Cubic Ca3NF3 from first principles

Ca3NF3 was modelled from Mg3NF3 (Pm-3m) by replacing Mg by Ca.

Method
Quantum ESPRESSO relaxed the cell in PBEsol, with GBRV 1.5 ultrasoft PBEsol pseudopotentials, cutoffs of 45 Ry for the orbitals and 360 Ry for the density, and Gaussian smearing of 0.1 eV. That geometry also served for the hybrid HSE06@PBE (GPAW). A copy was also relaxed with the machine-learned potential PET-MAD-S 1.6 and PBE (GPAW).

Computing times, on virtual CPUs of a shared server
Method | k-points | One run
PBEsol (Quantum ESPRESSO) | 9×9×9 | not given
PBE (GPAW) | 9×9×9 | 9.4 min on 2 CPUs
HSE06@PBE (GPAW) | 5×5×5 | 4.9 min on 4 CPUs
PET-MAD-S 1.6 | n/a | under 1 s on 1 CPU
One run is the wall time to compute the 7-atom cell from scratch, at fixed geometry with those k-points, plus any analysis of its bands, orbitals and charges, which differs between methods.

Structure
The crystal is cubic (Pm-3m). Its primitive cell in POSCAR format:
Ca3NF3
1.0
4.7553 0 0
0 4.7553 0
0 0 4.7553
N F Ca
1 3 3
Direct
0.5 0.5 0.5
0 0.5 0
0 0 0.5
0.5 0 0
0.5 0 0.5
0.5 0.5 0
0 0.5 0.5

Ca has 4 F at 2.38 and 2 N at 2.38 Å.

Properties
Property | Method and value
Band gap (eV) | PBEsol gives 2.17, HSE06@PBE gives 3.44, PBE gives 2.16
Formation energy (eV/atom) | PBEsol gives −2.889, PET-MAD-S 1.6 gives −3.125, PBE gives −2.804
Volume per atom (Å³) | PBEsol gives 15.36, PET-MAD-S 1.6 gives 15.71, PBE gives 15.92
Bulk modulus (GPa) | PET-MAD-S 1.6 gives 82
Harmonic-mean electron mass (m_e) | PBEsol gives 0.474, PBE gives 0.476
Harmonic-mean hole mass (m_e) | PBEsol gives 0.64, PBE gives 0.68
Highest TO phonon at Γ (cm⁻¹) | PBEsol gives 366, PET-MAD-S 1.6 gives 378

In PBEsol the gap is direct; the valence edge is mainly N p.

Stability
At 0 K, PBEsol finds no imaginary vibration at the zone centre.